Relaxed structures: C8H6Te2

Hydrostatic pressure was applied to C8H6Te2. The atoms and the lattice relaxed at each pressure.

C8H6Te2 (P21/c), at 0.5 GPa, relaxed in HSE06+D3 (VASP):
{"group": "P2_1/c", "cell": {"a": 9.598, "b": 5.856, "c": 8.123, "beta": 110.95}, "sites": [["C", "4e", 0.079, 0.0095, 0.5213], ["C", "4e", 0.1536, 0.1719, 0.4639], ["C", "4e", 0.3118, 0.1612, 0.5235], ["C", "4e", 0.3803, 0.5113, 0.1351], ["H", "4e", 0.094, 0.1933, 0.8743], ["H", "4e", 0.374, 0.2135, 0.9792], ["H", "4e", 0.4987, 0.5449, 0.1891], ["Te", "4e", 0.2301, 0.7166, 0.1891]]}

C8H6Te2 (P21/c), at 0.5 GPa, relaxed in rVV10 (our DFT code):
{"group": "P2_1/c", "cell": {"a": 9.576, "b": 5.761, "c": 8.006, "beta": 110.95}, "sites": [["C", "4e", 0.0791, 0.01, 0.5215], ["C", "4e", 0.1556, 0.1757, 0.463], ["C", "4e", 0.3147, 0.1646, 0.5237], ["C", "4e", 0.3849, 0.5115, 0.1384], ["H", "4e", 0.0955, 0.1867, 0.8711], ["H", "4e", 0.3773, 0.2079, 0.9774], ["H", "4e", 0.4957, 0.0466, 0.3068], ["Te", "4e", 0.233, 0.724, 0.1972]]}

C8H6Te2 (P21/c), at 0.5 GPa, relaxed in r2SCAN+D3(BJ) (our DFT code):
{"group": "P2_1/c", "cell": {"a": 9.528, "b": 5.793, "c": 7.998, "beta": 111.22}, "sites": [["C", "4e", 0.0793, 0.0098, 0.5213], ["C", "4e", 0.1549, 0.1754, 0.4637], ["C", "4e", 0.3141, 0.1641, 0.5239], ["C", "4e", 0.3842, 0.5118, 0.1366], ["H", "4e", 0.0942, 0.1877, 0.8734], ["H", "4e", 0.3768, 0.209, 0.9792], ["H", "4e", 0.4965, 0.0469, 0.3093], ["Te", "4e", 0.233, 0.7209, 0.1927]]}

C8H6Te2 (P21/c), at 1 GPa, relaxed in HSE06+D3 (VASP):
{"group": "P2_1/c", "cell": {"a": 9.531, "b": 5.784, "c": 7.964, "beta": 110.98}, "sites": [["C", "4e", 0.0794, 0.0097, 0.5212], ["C", "4e", 0.1541, 0.175, 0.4629], ["C", "4e", 0.3132, 0.1643, 0.5231], ["C", "4e", 0.3825, 0.5109, 0.1364], ["H", "4e", 0.0937, 0.1882, 0.8722], ["H", "4e", 0.3757, 0.2087, 0.9779], ["H", "4e", 0.4984, 0.0453, 0.3091], ["Te", "4e", 0.2317, 0.7196, 0.1912]]}

C8H6Te2 (P21/c), at 1 GPa, relaxed in rVV10 (our DFT code):
{"group": "P2_1/c", "cell": {"a": 9.522, "b": 5.705, "c": 7.898, "beta": 110.95}, "sites": [["C", "4e", 0.0794, 0.0104, 0.5213], ["C", "4e", 0.1556, 0.1793, 0.4626], ["C", "4e", 0.3156, 0.1686, 0.5234], ["C", "4e", 0.3865, 0.5103, 0.1383], ["H", "4e", 0.0947, 0.1811, 0.8705], ["H", "4e", 0.3781, 0.2017, 0.9769], ["H", "4e", 0.4936, 0.0463, 0.3072], ["Te", "4e", 0.2344, 0.7269, 0.1973]]}

C8H6Te2 (P21/c), at 1 GPa, relaxed in r2SCAN+D3(BJ) (our DFT code):
{"group": "P2_1/c", "cell": {"a": 9.471, "b": 5.724, "c": 7.882, "beta": 111.18}, "sites": [["C", "4e", 0.0796, 0.0102, 0.5211], ["C", "4e", 0.1551, 0.1789, 0.4628], ["C", "4e", 0.3151, 0.1679, 0.5233], ["C", "4e", 0.3858, 0.5108, 0.1368], ["H", "4e", 0.0936, 0.1824, 0.8719], ["H", "4e", 0.378, 0.2031, 0.9782], ["H", "4e", 0.4943, 0.0467, 0.3092], ["Te", "4e", 0.2343, 0.7237, 0.1932]]}

C8H6Te2 (P21/c), at 1.5 GPa, relaxed in HSE06+D3 (VASP):
{"group": "P2_1/c", "cell": {"a": 9.476, "b": 5.691, "c": 7.875, "beta": 110.78}, "sites": [["C", "4e", 0.0797, 0.01, 0.5211], ["C", "4e", 0.1545, 0.1789, 0.4624], ["C", "4e", 0.3143, 0.1682, 0.5227], ["C", "4e", 0.3837, 0.5106, 0.1361], ["H", "4e", 0.0938, 0.1818, 0.8715], ["H", "4e", 0.3771, 0.2023, 0.9772], ["H", "4e", 0.4967, 0.0459, 0.3095], ["Te", "4e", 0.2323, 0.7237, 0.1912]]}

C8H6Te2 (P21/c), at 1.5 GPa, relaxed in rVV10 (our DFT code):
{"group": "P2_1/c", "cell": {"a": 9.479, "b": 5.647, "c": 7.819, "beta": 110.77}, "sites": [["C", "4e", 0.0796, 0.0107, 0.5212], ["C", "4e", 0.1558, 0.1822, 0.462], ["C", "4e", 0.3162, 0.1716, 0.5229], ["C", "4e", 0.3872, 0.5097, 0.1381], ["H", "4e", 0.0944, 0.1769, 0.8695], ["H", "4e", 0.3789, 0.197, 0.9761], ["H", "4e", 0.4926, 0.0462, 0.3075], ["Te", "4e", 0.2349, 0.7293, 0.1974]]}

C8H6Te2 (P21/c), at 1.5 GPa, relaxed in r2SCAN+D3(BJ) (our DFT code):
{"group": "P2_1/c", "cell": {"a": 9.418, "b": 5.664, "c": 7.801, "beta": 111.05}, "sites": [["C", "4e", 0.08, 0.0105, 0.5211], ["C", "4e", 0.1555, 0.1816, 0.4623], ["C", "4e", 0.3163, 0.1707, 0.5232], ["C", "4e", 0.3871, 0.5103, 0.1373], ["H", "4e", 0.0937, 0.1782, 0.8709], ["H", "4e", 0.3795, 0.1988, 0.9777], ["H", "4e", 0.4925, 0.0469, 0.3086], ["Te", "4e", 0.235, 0.7261, 0.1939]]}

C8H6Te2 (P21/c), at 2 GPa, relaxed in HSE06+D3 (VASP):
{"group": "P2_1/c", "cell": {"a": 9.42, "b": 5.637, "c": 7.791, "beta": 110.77}, "sites": [["C", "4e", 0.0801, 0.0101, 0.5212], ["C", "4e", 0.1552, 0.1811, 0.462], ["C", "4e", 0.3158, 0.1703, 0.523], ["C", "4e", 0.3854, 0.5105, 0.1373], ["H", "4e", 0.094, 0.1782, 0.8702], ["H", "4e", 0.379, 0.1989, 0.9771], ["H", "4e", 0.4944, 0.0466, 0.3079], ["Te", "4e", 0.2333, 0.7259, 0.1926]]}

C8H6Te2 (P21/c), at 2 GPa, relaxed in rVV10 (our DFT code):
{"group": "P2_1/c", "cell": {"a": 9.438, "b": 5.61, "c": 7.743, "beta": 110.75}, "sites": [["C", "4e", 0.0798, 0.0108, 0.5213], ["C", "4e", 0.1562, 0.1841, 0.462], ["C", "4e", 0.3172, 0.1735, 0.5234], ["C", "4e", 0.3883, 0.5096, 0.1391], ["H", "4e", 0.0946, 0.1738, 0.8689], ["H", "4e", 0.3803, 0.1941, 0.9764], ["H", "4e", 0.491, 0.0469, 0.3063], ["Te", "4e", 0.2354, 0.7312, 0.1981]]}

C8H6Te2 (P21/c), at 2 GPa, relaxed in r2SCAN+D3(BJ) (our DFT code):
{"group": "P2_1/c", "cell": {"a": 9.377, "b": 5.618, "c": 7.719, "beta": 110.95}, "sites": [["C", "4e", 0.0801, 0.0107, 0.5211], ["C", "4e", 0.1557, 0.1843, 0.4621], ["C", "4e", 0.317, 0.1736, 0.5231], ["C", "4e", 0.388, 0.5097, 0.1374], ["H", "4e", 0.0934, 0.174, 0.8705], ["H", "4e", 0.3804, 0.1944, 0.9776], ["H", "4e", 0.4912, 0.047, 0.3086], ["Te", "4e", 0.2355, 0.7284, 0.194]]}
